Relaxed structures: Mg2As2O7

A uniaxial stress strained Mg2As2O7 along [100]. Positive strain is tensile. The atoms and the rest of the lattice relaxed, so that the only stress is the imposed one.

Mg2As2O7 (C2/m), -2% uniaxial strain along [100], relaxed in PBE (VASP):
{"group": "C2/m", "cell": {"a": 6.482, "b": 8.729, "c": 4.857, "beta": 102.61}, "sites": [["As", "4i", 0.2402, 0, 0.8962], ["Mg", "4h", 0, 0.3105, 0.5], ["O", "2a", 0, 0, 0], ["O", "4i", 0.0918, 0.5, 0.7755], ["O", "8j", 0.2346, 0.1648, 0.706]]}

Mg2As2O7 (C2/m), -2% uniaxial strain along [100], relaxed in r2SCAN (VASP):
{"group": "C2/m", "cell": {"a": 6.4, "b": 8.588, "c": 4.798, "beta": 102.61}, "sites": [["As", "4i", 0.2397, 0, 0.8979], ["Mg", "4h", 0, 0.3107, 0.5], ["O", "2a", 0, 0, 0], ["O", "4i", 0.0927, 0.5, 0.7753], ["O", "8j", 0.2348, 0.165, 0.7078]]}

Mg2As2O7 (C2/m), -1% uniaxial strain along [100], relaxed in PBE (VASP):
{"group": "C2/m", "cell": {"a": 6.548, "b": 8.701, "c": 4.849, "beta": 102.95}, "sites": [["As", "4i", 0.2382, 0, 0.8977], ["Mg", "4h", 0, 0.3107, 0.5], ["O", "2a", 0, 0, 0], ["O", "4i", 0.0932, 0.5, 0.7747], ["O", "8j", 0.2344, 0.1648, 0.7064]]}

Mg2As2O7 (C2/m), -1% uniaxial strain along [100], relaxed in r2SCAN (VASP):
{"group": "C2/m", "cell": {"a": 6.465, "b": 8.561, "c": 4.79, "beta": 102.89}, "sites": [["As", "4i", 0.2379, 0, 0.8993], ["Mg", "4h", 0, 0.3108, 0.5], ["O", "2a", 0, 0, 0], ["O", "4i", 0.0941, 0.5, 0.7744], ["O", "8j", 0.2347, 0.165, 0.7081]]}

Mg2As2O7 (C2/m), +1% uniaxial strain along [100], relaxed in PBE (VASP):
{"group": "C2/m", "cell": {"a": 6.68, "b": 8.652, "c": 4.837, "beta": 103.64}, "sites": [["As", "4i", 0.2344, 0, 0.9], ["Mg", "4h", 0, 0.3109, 0.5], ["O", "2a", 0, 0, 0], ["O", "4i", 0.0955, 0.5, 0.7733], ["O", "8j", 0.2333, 0.1648, 0.7068]]}

Mg2As2O7 (C2/m), +1% uniaxial strain along [100], relaxed in r2SCAN (VASP):
{"group": "C2/m", "cell": {"a": 6.596, "b": 8.516, "c": 4.777, "beta": 103.49}, "sites": [["As", "4i", 0.2343, 0, 0.9017], ["Mg", "4h", 0, 0.311, 0.5], ["O", "2a", 0, 0, 0], ["O", "4i", 0.0964, 0.5, 0.7732], ["O", "8j", 0.2337, 0.165, 0.7085]]}

Mg2As2O7 (C2/m), +2% uniaxial strain along [100], relaxed in PBE (VASP):
{"group": "C2/m", "cell": {"a": 6.747, "b": 8.63, "c": 4.832, "beta": 104.01}, "sites": [["As", "4i", 0.2324, 0, 0.901], ["Mg", "4h", 0, 0.311, 0.5], ["O", "2a", 0, 0, 0], ["O", "4i", 0.0965, 0.5, 0.7729], ["O", "8j", 0.2324, 0.1648, 0.707]]}

Mg2As2O7 (C2/m), +2% uniaxial strain along [100], relaxed in r2SCAN (VASP):
{"group": "C2/m", "cell": {"a": 6.661, "b": 8.497, "c": 4.771, "beta": 103.81}, "sites": [["As", "4i", 0.2325, 0, 0.9026], ["Mg", "4h", 0, 0.311, 0.5], ["O", "2a", 0, 0, 0], ["O", "4i", 0.0974, 0.5, 0.7727], ["O", "8j", 0.2329, 0.1649, 0.7086]]}

Mg2As2O7 (C2/m), +2% uniaxial strain along [100], other dimensions held, relaxed in PBE (VASP):
{"group": "C2/m", "cell": {"a": 6.747, "b": 8.675, "c": 4.847, "beta": 103.54}, "sites": [["As", "4i", 0.2331, 0, 0.901], ["Mg", "4h", 0, 0.311, 0.5], ["O", "2a", 0, 0, 0], ["O", "4i", 0.0974, 0.5, 0.7739], ["O", "8j", 0.2328, 0.1642, 0.707]]}

Mg2As2O7 (C2/m), +2% uniaxial strain along [100], other dimensions held, relaxed in r2SCAN (VASP):
{"group": "C2/m", "cell": {"a": 6.661, "b": 8.537, "c": 4.788, "beta": 103.44}, "sites": [["As", "4i", 0.2329, 0, 0.9026], ["Mg", "4h", 0, 0.3111, 0.5], ["O", "2a", 0, 0, 0], ["O", "4i", 0.0981, 0.5, 0.7737], ["O", "8j", 0.2331, 0.1643, 0.7086]]}
